Crystal record: Ba2IrAuGe (P4/nmm)

The starting structure is a calculated one from the Alexandria database (agm004989638).

GPAW relaxed the cell in PBEsol, with GPAW's PBE PAW data sets, plane waves to 550 eV, Gaussian smearing of 0.02 eV. A copy was also relaxed with the machine-learned potential PET-MAD-S 1.6.

Computing times, on virtual CPUs of a shared Intel Xeon server
Method | k-points | One run
PBEsol (GPAW) | 6×6×2 | 3.2 min on 4 CPUs
r2SCAN (VASP) | 6×6×2 | not given
HSE12s (VASP) | 3×3×1 | not given
HSE06 (VASP) | 3×3×1 | not given
PET-MAD-S 1.6 | n/a | under 1 s on 1 CPU
One run is the wall time to compute the 10-atom cell from scratch, at fixed geometry with those k-points, plus any analysis of its bands, orbitals and charges, which differs between methods.

Property | PBEsol | PET-MAD-S 1.6
Formation energy (eV/atom) | −0.549 | −0.656
Volume per atom (Å³) | 29.96 | 30.69
Bulk modulus (GPa) | n/a | 36
Shear modulus (GPa) | n/a | 13
Highest TO phonon at Γ (cm⁻¹) | n/a | 209

It has no band gap in PBEsol. r2SCAN-L in the program VASP has no result, as it failed a test of convergence.

At 0 K, PBEsol in the program VASP finds no imaginary vibration at the zone centre.

The crystal is tetragonal (P4/nmm). Its primitive cell in fractional coordinates:
a, b, c = 4.345, 4.345, 15.869 Å; α, β, γ = 90°, 90°, 90°
Ge 0.5 0 0.9213
Ge 0 0.5 0.0787
Ba 0.5 0 0.1698
Ba 0 0.5 0.8302
Ba 0.5 0 0.593
Ba 0 0.5 0.407
Ir 0 0 0
Ir 0.5 0.5 0
Au 0.5 0 0.3818
Au 0 0.5 0.6182